Relaxed structures: K3BAs2

Films of K3BAs2 with (110) faces were cut to different thicknesses. Each has the bulk's composition, and bare surfaces. The in-plane lattice was held at the bulk's, and all atoms relaxed.

The (110) surface of K3BAs2 (C2/c), 6.3 Å film, relaxed in HSE06:
12
Lattice="9.1342 0.01 0 -1.7384 6.4379 0 0 0 17.5155" pbc="T T F"
K 5.161 1.747 6.508
As 0.93 6.036 6.53
K 1.024 2.528 7.042
B 2.279 5.238 7.533
K 6.993 5.491 7.856
As 3.623 4.344 8.52
As 7.264 2.257 8.996
K 3.894 1.111 9.66
B 8.607 1.364 9.983
K 0.729 4.064 10.474
As 0.823 0.555 10.985
K 5.726 4.854 11.008

The (110) surface of K3BAs2 (C2/c), 6.3 Å film, relaxed in PBEsol:
12
Lattice="9.0584 0.0007 0 -1.7304 6.3223 0 0 0 17.5155" pbc="T T F"
K 5.099 1.675 6.521
As 0.871 5.91 6.597
K 0.997 2.456 7.115
B 2.261 5.127 7.563
K 6.887 5.38 7.852
As 3.64 4.249 8.52
As 7.149 2.222 8.995
K 3.902 1.09 9.663
B 8.528 1.343 9.952
K 0.734 4.014 10.4
As 0.86 0.56 10.918
K 5.691 4.795 10.994

The (110) surface of K3BAs2 (C2/c), 6.3 Å film, relaxed in r2SCAN:
12
Lattice="9.2183 -0.0026 0 -1.7632 6.3596 0 0 0 17.5155" pbc="T T F"
K 5.194 1.64 6.522
As 0.882 5.902 6.613
K 1.026 2.43 7.132
B 2.295 5.137 7.548
K 7.004 5.388 7.845
As 3.694 4.291 8.492
As 7.284 2.213 9.023
K 3.974 1.116 9.671
B 8.683 1.367 9.967
K 0.734 4.077 10.384
As 0.877 0.605 10.903
K 5.784 4.864 10.993

The (110) surface of K3BAs2 (C2/c), 12.6 Å film, relaxed in HSE06:
24
Lattice="9.1342 0.01 0 -1.7384 6.4379 0 0 0 23.837" pbc="T T F"
K 5.222 1.589 6.429
As 0.842 6.02 6.616
K 1.046 2.522 6.885
B 2.338 5.191 7.348
K 6.974 5.495 7.926
As 3.8 4.266 8.09
As 7.298 2.291 9.031
K 3.996 1.077 9.667
B 8.645 1.452 10.026
K 0.931 4.257 10.2
K 5.388 4.941 10.985
As 0.838 0.64 11.07
As 2.659 6.029 12.767
K 7.244 1.738 12.852
K 2.567 2.411 13.637
B 3.987 5.227 13.811
K -0.498 5.592 14.17
As 5.334 4.387 14.806
As -0.302 2.402 15.747
K 5.658 1.183 15.911
B 1.159 1.478 16.489
K 2.451 4.146 16.952
As 2.656 0.649 17.221
K 7.41 5.09 17.408

The (110) surface of K3BAs2 (C2/c), 12.6 Å film, relaxed in PBEsol:
24
Lattice="9.0584 0.0007 0 -1.7304 6.3223 0 0 0 23.837" pbc="T T F"
K 5.168 1.549 6.503
As 0.8 5.926 6.732
K 1.009 2.481 7.002
B 2.315 5.101 7.44
K 6.893 5.403 7.987
As 3.788 4.176 8.165
As 7.193 2.255 9.08
K 3.969 1.065 9.711
B 8.564 1.422 10.058
K 0.921 4.185 10.233
K 5.354 4.845 11.013
As 0.855 0.628 11.087
As 2.607 5.916 12.75
K 7.167 1.7 12.824
K 2.542 2.358 13.604
B 3.956 5.122 13.779
K -0.507 5.479 14.126
As 5.328 4.289 14.757
As -0.326 2.367 15.672
K 5.628 1.141 15.85
B 1.147 1.443 16.397
K 2.453 4.062 16.835
As 2.662 0.617 17.105
K 7.353 4.995 17.334

The (110) surface of K3BAs2 (C2/c), 12.6 Å film, relaxed in r2SCAN:
24
Lattice="9.2183 -0.0026 0 -1.7632 6.3596 0 0 0 23.837" pbc="T T F"
K 5.26 1.499 6.478
As 0.808 5.898 6.736
K 1.028 2.433 6.997
B 2.344 5.087 7.399
K 7.01 5.386 7.97
As 3.841 4.194 8.099
As 7.319 2.221 9.095
K 4.035 1.063 9.701
B 8.712 1.421 10.057
K 0.927 4.218 10.214
K 5.435 4.882 10.984
As 0.862 0.654 11.07
As 2.659 5.926 12.767
K 7.304 1.696 12.853
K 2.594 2.362 13.623
B 4.027 5.157 13.78
K -0.514 5.517 14.136
As 5.42 4.357 14.742
As -0.32 2.386 15.738
K 5.73 1.192 15.867
B 1.177 1.493 16.438
K 2.493 4.147 16.84
As 2.713 0.682 17.101
K 7.479 5.079 17.359

The (110) surface of K3BAs2 (C2/c), 19.0 Å film, relaxed in HSE06:
36
Lattice="9.1342 0.01 0 -1.7384 6.4379 0 0 0 30.1586" pbc="T T F"
K 5.219 1.607 6.37
As 0.846 6.032 6.56
K 1.052 2.533 6.843
B 2.341 5.204 7.296
K 6.975 5.51 7.856
As 3.8 4.28 8.044
As 7.302 2.296 8.962
K 4.014 1.078 9.617
B 8.654 1.472 9.965
K 0.923 4.278 10.155
K 5.424 4.943 10.911
As 0.852 0.673 11.012
K 7.221 1.723 12.794
As 2.627 6.022 12.789
K 2.609 2.42 13.494
B 4.045 5.187 13.675
K -0.521 5.637 14.159
As 5.462 4.281 14.49
As -0.219 2.465 15.669
K 5.764 1.108 16
B 1.199 1.558 16.483
K 2.634 4.325 16.664
As 2.616 0.723 17.37
K 7.156 5.032 17.364
As 4.392 6.073 19.146
K -0.181 1.803 19.248
K 4.32 2.468 20.003
B 5.723 5.283 20.194
K 1.229 5.667 20.541
As 7.075 4.46 21.197
As 1.443 2.466 22.115
K 7.403 1.245 22.303
B 2.902 1.542 22.862
K 4.192 4.212 23.316
As 4.397 0.713 23.598
K 0.025 5.138 23.789

The (110) surface of K3BAs2 (C2/c), 19.0 Å film, relaxed in PBEsol:
36
Lattice="9.0584 0.0007 0 -1.7304 6.3223 0 0 0 30.1586" pbc="T T F"
K 5.145 1.582 6.503
As 0.79 5.946 6.726
K 1 2.5 7.021
B 2.3 5.124 7.447
K 6.878 5.427 7.972
As 3.77 4.201 8.184
As 7.186 2.269 9.068
K 3.975 1.075 9.721
B 8.562 1.451 10.052
K 0.899 4.216 10.249
K 5.379 4.857 10.995
As 0.857 0.669 11.085
K 7.147 1.693 12.825
As 2.573 5.932 12.828
K 2.576 2.389 13.524
B 4.003 5.102 13.71
K -0.525 5.541 14.178
As 5.433 4.197 14.517
As -0.24 2.42 15.641
K 5.718 1.076 15.981
B 1.19 1.515 16.449
K 2.617 4.229 16.635
As 2.62 0.685 17.331
K 7.105 4.925 17.334
As 4.336 5.949 19.074
K -0.186 1.76 19.164
K 4.294 2.401 19.91
B 5.69 5.167 20.107
K 1.218 5.542 20.438
As 7.066 4.349 21.091
As 1.423 2.416 21.974
K 7.373 1.191 22.187
B 2.893 1.493 22.712
K 4.193 4.117 23.138
As 4.403 0.671 23.433
K 0.048 5.036 23.656

The (110) surface of K3BAs2 (C2/c), 19.0 Å film, relaxed in r2SCAN:
36
Lattice="9.2183 -0.0026 0 -1.7632 6.3596 0 0 0 30.1586" pbc="T T F"
K 5.245 1.535 6.459
As 0.805 5.924 6.708
K 1.026 2.458 6.991
B 2.335 5.114 7.385
K 7.002 5.412 7.931
As 3.827 4.221 8.096
As 7.318 2.236 9.062
K 4.045 1.074 9.692
B 8.714 1.448 10.031
K 0.91 4.248 10.21
K 5.462 4.894 10.939
As 0.866 0.692 11.047
K 7.276 1.684 12.829
As 2.627 5.928 12.829
K 2.629 2.372 13.531
B 4.074 5.117 13.69
K -0.538 5.561 14.161
As 5.518 4.238 14.485
As -0.235 2.416 15.674
K 5.82 1.092 15.997
B 1.209 1.537 16.469
K 2.654 4.282 16.627
As 2.655 0.726 17.329
K 7.225 4.968 17.33
As 4.416 5.962 19.112
K -0.179 1.759 19.22
K 4.372 2.406 19.948
B 5.787 5.203 20.128
K 1.237 5.58 20.467
As 7.183 4.415 21.097
As 1.455 2.433 22.062
K 7.498 1.24 22.227
B 2.948 1.54 22.774
K 4.257 4.196 23.168
As 4.478 0.73 23.451
K 0.038 5.119 23.7
